Relaxed structures: Ga2AlN3

Films of Ga2AlN3 with (010) faces were cut to different thicknesses. Each has the bulk's composition, and bare surfaces. Indices refer to the conventional cell of the ordered crystal (Imm2). On the cubic axes of the simpler crystal in which Al and Ga aren't told apart, (010) is of the type {110}. The in-plane lattice was held at the bulk's, and all atoms relaxed.

Ga2AlN3 (Imm2), relaxed in PBE (VASP):
{"group": "Imm2", "cell": {"a": 3.183, "b": 9.548, "c": 4.495}, "sites": [["Al", "2b", 0, 0.5, 0.9992], ["Ga", "4d", 0, 0.1658, 0.0003], ["N", "2a", 0, 0, 0.2639], ["N", "4d", 0, 0.3376, 0.2432]]}

The (010) surface of Ga2AlN3 (Imm2), 4.8 Å film, relaxed in PBE (VASP):
6
Lattice="3.1825 0 0 0 4.4953 0 0 0 16.1656" pbc="T T F"
N 0 3.333 6.5
Ga 1.591 2.392 6.668
N 1.591 0.974 8.083
Al 0 4.433 8.083
Ga 1.591 2.392 9.497
N 0 3.333 9.666

The (010) surface of Ga2AlN3 (Imm2), 9.5 Å film, relaxed in PBE (VASP):
12
Lattice="3.1825 0 0 0 4.4953 0 0 0 20.9394" pbc="T T F"
N 0 3.35 6.518
Ga 1.591 2.419 6.712
Al 0 4.472 8.03
N 1.591 1.015 8.07
N 0 3.381 9.627
Ga 1.591 2.22 9.684
N 1.591 1.133 11.312
Ga 0 4.468 11.256
Al 1.591 2.224 12.909
N 0 3.263 12.869
Ga 0 0.172 14.227
N 1.591 1.102 14.421

The (010) surface of Ga2AlN3 (Imm2), 14.3 Å film, relaxed in PBE (VASP):
18
Lattice="3.1825 0 0 0 4.4953 0 0 0 25.7131" pbc="T T F"
N 0 3.359 6.517
Ga 1.591 2.428 6.711
Al 0 4.48 8.031
N 1.591 1.024 8.07
N 0 3.391 9.628
Ga 1.591 2.231 9.678
N 1.591 1.136 11.307
Ga 0 4.473 11.268
Al 1.591 2.235 12.857
N 0 3.292 12.857
N 1.591 1.136 14.406
Ga 0 4.473 14.445
Ga 1.591 2.231 16.035
N 0 3.391 16.085
N 1.591 1.024 17.644
Al 0 4.48 17.683
Ga 1.591 2.428 19.002
N 0 3.359 19.196

The (010) surface of Ga2AlN3 (Imm2), 19.1 Å film, relaxed in PBE (VASP):
24
Lattice="3.1825 0 0 0 4.4953 0 0 0 30.4869" pbc="T T F"
N 0 3.363 6.517
Ga 1.591 2.432 6.711
Al 0 4.484 8.031
N 1.591 1.028 8.07
N 0 3.395 9.628
Ga 1.591 2.236 9.678
N 1.591 1.14 11.306
Ga 0 4.478 11.268
Al 1.591 2.239 12.857
N 0 3.297 12.856
N 1.591 1.141 14.407
Ga 0 4.481 14.439
Ga 1.591 2.233 16.048
N 0 3.389 16.08
N 1.591 1.049 17.63
Al 0 4.486 17.63
Ga 1.591 2.23 19.219
N 0 3.388 19.18
Ga 0 4.484 20.809
N 1.591 1.148 20.859
N 0 3.276 22.417
Al 1.591 2.236 22.456
Ga 0 0.185 23.776
N 1.591 1.115 23.97
